Relaxed structures: Hf5CN4

One point defect at a time was put into Hf5CN4: N vacancy; C-on-N antisite; Hf vacancy (next to 2 C and 4 N). The perfect cell has 30 atoms. Its lattice was held, and the atoms relaxed.

Hf5CN4 (I4/m), relaxed in PBEsol (VASP):
{"group": "I4/m", "cell": {"a": 7.145, "c": 4.506}, "sites": [["C", "2b", 0, 0, 0.5], ["Hf", "2a", 0, 0, 0], ["Hf", "8h", 0.0984, 0.2979, 0.5], ["N", "8h", 0.1005, 0.3005, 0]]}

A neutral N vacancy in Hf5CN4 (I4/m), 30-atom cell, relaxed in PBEsol (VASP):
29
Lattice="0 7.1446 0 7.1446 0 0 3.5723 3.5723 -6.7589" pbc="T T T"
N 8.56 4.283 -6.758
C 7.151 7.146 -6.755
N 10.006 8.571 -6.754
N 5.719 10.001 -6.756
Hf 5.703 2.864 -4.506
C 3.56 3.574 -4.506
Hf 8.559 4.241 -4.506
N 6.426 5.002 -4.506
Hf 4.325 5.682 -4.506
Hf 7.085 7.175 -4.506
N 4.992 7.857 -4.506
Hf 2.889 8.621 -4.506
N 7.875 9.299 -4.506
N 2.861 1.427 -2.258
N 5.719 2.856 -2.256
N 1.416 4.283 -2.254
N 4.294 5.716 -2.252
C 7.151 7.146 -2.257
Hf 7.861 2.12 -2.246
Hf 3.561 3.58 -2.25
Hf 6.441 5.03 -2.249
Hf 2.14 6.437 -2.192
Hf 5.008 7.84 -2.243
Hf 5.712 2.864 -0.061
Hf 7.134 0.007 -0.003
Hf 2.868 1.457 -0.004
N 0.722 2.144 -0.001
Hf 1.436 4.268 -0.01
Hf 4.288 5.692 -0.007

A neutral C-on-N antisite in Hf5CN4 (I4/m), 30-atom cell, relaxed in PBEsol (VASP):
30
Lattice="0 7.1446 0 7.1446 0 0 3.5723 3.5723 -6.7589" pbc="T T T"
Hf 3.57 3.575 -6.753
Hf 6.447 5.018 -6.75
N 5.719 9.996 -6.755
Hf 9.277 6.443 -6.745
Hf 5.013 7.844 -6.746
Hf 7.847 9.269 -6.744
Hf 5.702 2.868 -4.506
C 3.582 3.569 -4.506
Hf 8.598 4.293 -4.506
N 6.423 4.983 -4.506
Hf 4.265 5.72 -4.506
C 9.294 6.428 -4.506
Hf 7.155 7.131 -4.506
N 4.999 7.877 -4.506
Hf 2.852 8.572 -4.506
N 7.853 9.297 -4.506
Hf 7.847 2.124 -2.268
N 5.719 2.851 -2.257
Hf 3.57 3.575 -2.259
Hf 6.447 5.018 -2.262
Hf 2.133 6.443 -2.267
Hf 5.013 7.844 -2.266
N 2.855 1.434 -2.237
N 1.422 4.284 -2.238
N 4.301 5.715 -2.238
C 7.137 7.148 -2.242
N 4.994 0.712 -0.015
N 0.729 2.143 -0.015
C 3.565 3.575 -0.011
N 6.428 5.007 -0.016

A neutral Hf vacancy (next to 2 C and 4 N) in Hf5CN4 (I4/m), 30-atom cell, relaxed in PBEsol (VASP):
{"group": "I4/m", "cell": {"a": 7.145, "c": 13.518}, "sites": [["C", "2b", 0, 0, 0.5], ["C", "4e", 0, 0, 0.1689], ["Hf", "4e", 0, 0, 0.336], ["Hf", "8h", 0.115, 0.6985, 0.5], ["Hf", "16i", 0.0957, 0.7051, 0.1642], ["N", "8h", 0.1037, 0.6825, 0], ["N", "16i", 0.1024, 0.7003, 0.3333]]}
